Relaxed structures: InN

In InN, every In atom was replaced by B, Al, Sc or Ga. Each began in the structure of InN, and the atoms and the lattice relaxed within its symmetry.

ScN (F-43m), held on the lattice of InN, relaxed in PBE (VASP):
{"group": "F-43m", "cell": {"a": 5.052}, "sites": [["N", "4c", 0.25, 0.25, 0.25], ["Sc", "4a", 0, 0, 0]]}
